Monoclinic CuSbBr4 from first principles

The starting structure is that of CrCl2 (Pnnm), with Cl replaced by Br and Cr replaced by equal parts of Cu and Sb in one ordered arrangement.

We optimised the atoms and lattice with plane-wave LDA in VASP, keeping the symmetry. We then ran G0W0@LDA (ABINIT) on the result. For comparison we relaxed it with the machine-learned potential MACE-MPA-0+D3(BJ).

Computing times, on virtual CPUs of a shared server
Method | k-points | One run
LDA (VASP) | 4×6×4 | not given
r2SCAN (GPAW) | 4×6×4 | 4.5 min on 2 CPUs
HSE06 (PySCF) | 2×4×2 | not given
G0W0@LDA (ABINIT) | 2×3×2 | not given
MACE-MPA-0+D3(BJ) | n/a | under 1 s on 1 CPU
One run is the wall time to compute the 6-atom cell from scratch, at fixed geometry with those k-points, plus any analysis of its bands, orbitals and charges, which differs between methods.

A machine-learned potential finds that this structure, once disturbed, distorts and gains at least 26 meV per atom. The G0W0@LDA gap is rough, as its k-mesh is coarse. The formation energy's elemental references include the Br2 molecule.

Band gap (eV): LDA gives 0.74, G0W0@LDA gives 1.39
Formation energy (eV/atom): LDA gives −0.714, MACE-MPA-0+D3(BJ) gives −0.682
Volume per atom (Å³): LDA gives 26.23, MACE-MPA-0+D3(BJ) gives 28.41
Bulk modulus (GPa): LDA gives 35
Harmonic-mean electron mass (m_e): LDA gives 0.317

In LDA the gap is indirect; the valence edge is mainly Cu d and Br p. Local-orbital vdW-DF2 in the program SIESTA disagrees on the volume per atom, giving 30.73 Å³.

At 0 K, LDA finds no imaginary vibration at the zone centre, though local-orbital vdW-DF2 in the program SIESTA finds almost no stiffness against one strain.

data_CuSbBr4
_symmetry_space_group_name_H-M 'P2/m'
_symmetry_Int_Tables_number 10
_cell_length_a 6.197
_cell_length_b 3.854
_cell_length_c 6.598
_cell_angle_alpha 90
_cell_angle_beta 93.19
_cell_angle_gamma 90
loop_
_atom_site_label
_atom_site_fract_x
_atom_site_fract_y
_atom_site_fract_z
Cu1 0.5 0.5 0.5
Br1 0.7436 0.5 0.1843
Br2 0.2825 0 0.3461
Sb1 0 0 0